Relaxed structures: SbNbP2Br2

In SbNbP2Br2, every Br atom was replaced by Cl or I. Each began in the structure of SbNbP2Br2, and the atoms and the lattice relaxed within its symmetry.

SbNbP2Cl2 (P-6m2), unstable to distortion according to a learned potential, relaxed in PBE+D3(BJ) (VASP):
{"group": "P-6m2", "cell": {"a": 3.202, "c": 13.459}, "sites": [["Cl", "2h", "1/3", "2/3", 0.3701], ["Nb", "1f", "2/3", "1/3", 0.5], ["P", "2i", "2/3", "1/3", 0.1484], ["Sb", "1c", "1/3", "2/3", 0]]}

SbNbP2I2 (P-6m2), held on the lattice of SbNbP2Br2, relaxed in PBE+D3(BJ) (VASP):
{"group": "P-6m2", "cell": {"a": 3.307, "c": 13.458}, "sites": [["I", "2h", "1/3", "2/3", 0.349], ["Nb", "1f", "2/3", "1/3", 0.5], ["P", "2i", "2/3", "1/3", 0.1425], ["Sb", "1c", "1/3", "2/3", 0]]}
